Trigonal CuInCl4 from first principles

This crystal was derived from CuInI4 (R-3m; itself made from CdF2 by substitution) by replacing I by Cl.

PBEsol: plane-wave DFT (Quantum ESPRESSO), gave the structure
MACE-MPA-0: machine-learned potential, relaxed for itself

Computing times, on virtual CPUs of a shared server
Method | k-points | One run
PBEsol (Quantum ESPRESSO) | 9×9×9 | 3.3 min on 8 CPUs
MACE-MPA-0 | n/a | under 1 s on 1 CPU
One run is the wall time to compute the 6-atom cell from scratch, at fixed geometry with those k-points, plus any analysis of its bands, orbitals and charges, which differs between methods.

The cell's proportions changed by 28% as it relaxed. A machine-learned potential finds that this structure, once disturbed, distorts and gains at least 181 meV per atom.

The crystal is trigonal (R-3m). Its primitive cell in POSCAR format:
CuInCl4
1.0
-5.2338 0 0
2.6169 -4.5326 0
2.6169 1.5109 5.564
Cu In Cl
1 1 4
Direct
0 0 0
0 0.5 0.5
0.7248 0.3624 0.0872
0.26 0.13 0.39
0.74 0.87 0.61
0.2752 0.6376 0.9128

Property | Method and value
Band gap (eV) | PBEsol gives 0.55
Formation energy (eV/atom) | PBEsol gives −0.694, MACE-MPA-0 gives −0.762
Volume per atom (Å³) | PBEsol gives 22.00, MACE-MPA-0 gives 25.13
Harmonic-mean electron mass (m_e) | PBEsol gives 0.584

In PBEsol the gap is indirect; the valence edge is mainly Cu d; the conduction edge is mainly In s and Cl p.

At 0 K, MACE-MPA-0 finds it unstable against strain.